Relaxed structures: Sm3InN

In Sm3InN, a fraction x of the Sm atoms was replaced by Gd. Every composition used one cell of 5 atoms with 3 of these sites, and the atoms and the lattice relaxed.

Gd3InN (Pm-3m), spin-polarized, relaxed in PBE (VASP):
{"group": "Pm-3m", "cell": {"a": 4.885}, "sites": [["Gd", "3c", 0, 0.5, 0.5], ["In", "1a", 0, 0, 0], ["N", "1b", 0.5, 0.5, 0.5]]}
